RuCo2Ni3Cu2 (C2/m)

RuCo2Ni3Cu2 was modelled from RuNi5Cu2 (Immm) by replacing 40% of the Ni by Co in an ordered pattern.

Structure relaxed by r2SCAN in the program VASP. Relaxed separately: PBEsol (VASP) and the machine-learned potential SevenNet-l3i5.

Computing times, on virtual CPUs of a shared Intel Xeon server
Method | k-points | One run
r2SCAN (VASP) | 10×10×10 | 30 min on 16 CPUs
PBEsol (VASP) | 10×10×10 | 5.1 min on 16 CPUs
SevenNet-l3i5 | n/a | under 1 s on 1 CPU
One run is the wall time to compute the 8-atom cell from scratch, at fixed geometry with those k-points, plus any analysis of its bands, orbitals and charges, which differs between methods.

r2SCAN tends to overstate a metal's moments. The density of states is a broadened average over interpolated bands, and can be 20% or more from the value at the Fermi level itself. The spins were started parallel, and another order may lie lower.

Property | r2SCAN | PBEsol | SevenNet-l3i5
Formation energy (eV/atom) | 0.119 | 0.150 | 0.113
Spin moment per atom (μB) | 0.91 | 0.56 | n/a
Volume per atom (Å³) | 11.49 | 11.03 | 11.51
Bulk modulus (GPa) | n/a | n/a | 222
Density of states within 0.4 eV of E_F (states/eV per atom) | 0.82 | 1.39 | n/a

It has no band gap in r2SCAN, and the states at the Fermi level are mainly Ni d and Co d.

At 0 K, SevenNet-l3i5 finds no imaginary vibration in a supercell of 64 atoms. In r2SCAN it is unstable against its elements.

The crystal is monoclinic (C2/m). Its primitive cell in extended XYZ format, in Å:
8
Lattice="-2.5275 2.5601 3.585 2.5275 -2.5601 3.585 2.5042 2.5367 -3.585" pbc="T T T"
Ni 0 0 0
Ni 1.252 1.268 1.792
Ni 1.252 1.268 -1.792
Co -1.264 1.28 1.792
Co 1.264 -1.28 1.792
Cu 0 0 3.585
Cu -0.012 2.548 0
Ru 2.516 -0.012 0